YLuNb2O8 (C2)

This crystal was built from YNbO4 (C2/c) by replacing 50% of the Y by Lu in an ordered pattern.

The geometry is from HSE06 (our DFT code, 420 eV cutoff) under symmetry constraints. Values from r2SCAN (our DFT code), the machine-learned potential MACE-MPA-0 and SCAN+rVV10 (VASP) follow a separate relaxation.

Computing times, on virtual CPUs of a shared AMD EPYC server
Method | k-points | One run
HSE06 (our DFT code) | 5×5×6 | 3.1 min on 4 CPUs
r2SCAN (our DFT code) | 5×5×6 | 81 s on 1 CPU
SCAN+rVV10 (VASP) | 5×5×6 | not given
r2SCAN (our DFT code, second run) | 5×5×6 | 76 s on 1 CPU
RS-DDH (VASP) | 3×3×4 | not given
MACE-MPA-0 | n/a | under 1 s on 1 CPU
One run is the wall time to compute the 12-atom cell from scratch, at fixed geometry with those k-points, plus any analysis of its bands, orbitals and charges, which differs between methods. One run of RS-DDH (VASP) leaves out the run for its permittivity.

SCAN+rVV10 is the meta-GGA SCAN with nonlocal correlation for dispersion forces. SCAN+rVV10 typically makes a semiconductor's gap 0.8 eV too narrow.

The crystal is monoclinic (C2). Its primitive cell in fractional coordinates:
a, b, c = 6.487, 6.487, 5.055 Å; α, β, γ = 111.02°, 111.02°, 114.58°
O 0.8674 0.447 0.6575
O 0.1292 0.5471 0.3371
O 0.553 0.1326 0.8425
O 0.4529 0.8708 0.1629
O 0.7795 0.7155 0.2038
O 0.2201 0.2863 0.7938
O 0.2845 0.2205 0.2962
O 0.7137 0.7799 0.7062
Lu 0.8711 0.1289 0.25
Y 0.1288 0.8712 0.75
Nb 0.3932 0.6068 0.25
Nb 0.6066 0.3934 0.75

Y has 8 O at 2.30 to 2.41 Å; Lu has 8 O at 2.28 to 2.39 Å; Nb has 4 O at 1.84 to 1.91 Å.

At 0 K, HSE06 finds no imaginary vibration at the zone centre.

Property | HSE06 | r2SCAN | MACE-MPA-0 | SCAN+rVV10
Band gap (eV) | 5.29 | 4.11 | n/a | 4.09
Formation energy (eV/atom) | −3.285 | −3.449 | −3.282 | −3.568
Volume per atom (Å³) | 12.05 | 12.08 | 12.50 | 11.93
Bulk modulus (GPa) | n/a | n/a | 143 | n/a
Harmonic-mean hole mass (m_e) | n/a | 1.82 | n/a | n/a
Shear modulus (GPa) | n/a | n/a | 61 | n/a

In HSE06 the gap is indirect.